Crystal record: La2ZrN3 (P-3m1)

La2ZrN3 was derived from Y2ZrN3 (P-3m1) by replacing Y by La.

The geometry is from r2SCAN (our DFT code, 500 eV cutoff) under symmetry constraints. Values from the hybrid HSE06 (our DFT code) follow a separate relaxation.

Computing times, on virtual CPUs of a shared AMD EPYC server
Method | k-points | One run
r2SCAN (our DFT code) | 12×12×4 | 41 s on 1 CPU
r2SCAN+SOC (our DFT code) | 12×12×4 | 1.7 min on 1 CPU
mBEEF (VASP) | 12×12×4 | not given
HSE06 (our DFT code) | 10×10×3 | 55 s on 2 CPUs
One run is the wall time to compute the 6-atom cell from scratch, at fixed geometry with those k-points, plus any analysis of its bands, orbitals and charges, which differs between methods.

The plasma energy is the unscreened one, from the bands' slopes on the Fermi surface, which was sampled on a fine grid of its own, and not on the k-mesh. It is not the plasmon's energy, which is shifted by transitions between bands. Among metals that have been measured, Drude fits to optical data mostly come within 10% of such values for simple and noble metals. They are up to about 40% lower for transition metals and their compounds, and lower still for strongly correlated ones. The mean over directions is a root mean square. The resistivity is only the part that phonons cause in a perfect, ordered crystal, by the Boltzmann equation with harmonic phonons and no thermal expansion. In tests, half of 74 compounds measured 1.1 to 2 times r2SCAN's value, or 1.2 to 2.1 times PBEsol's, in part from their defects. A quarter measured more, carbides often several times as much, and a few about a third less than was computed. The mean over directions is the inverse of the mean conductivity, and is near a polycrystal's value. HSE06 tends to make a metal's bands too wide and its moments too large, so a GGA is often nearer to measurement.

The crystal is trigonal (P-3m1). Its primitive cell in extended XYZ format, in Å:
6
Lattice="3.4908 0 0 -1.7454 3.0231 0 0 0 9.0063" pbc="T T T"
N 0 0 4.503
N 0 2.015 7.821
N 1.745 1.008 1.186
La 0 2.015 2.94
La 1.745 1.008 6.066
Zr 0 0 0

Formation energy (eV/atom): r2SCAN gives −1.638, HSE06 gives −1.493
Volume per atom (Å³): r2SCAN gives 15.84, HSE06 gives 15.65
Resistivity from phonons at 300 K (mean over directions), in μΩ cm: r2SCAN gives 25.1
Drude plasma energy (mean over directions), in eV: r2SCAN gives 4.75

It has no band gap in r2SCAN, and the states at the Fermi level are mainly La d and Zr d. It has none in HSE06 either.

At 0 K, r2SCAN finds no imaginary vibration in a supercell of 192 atoms.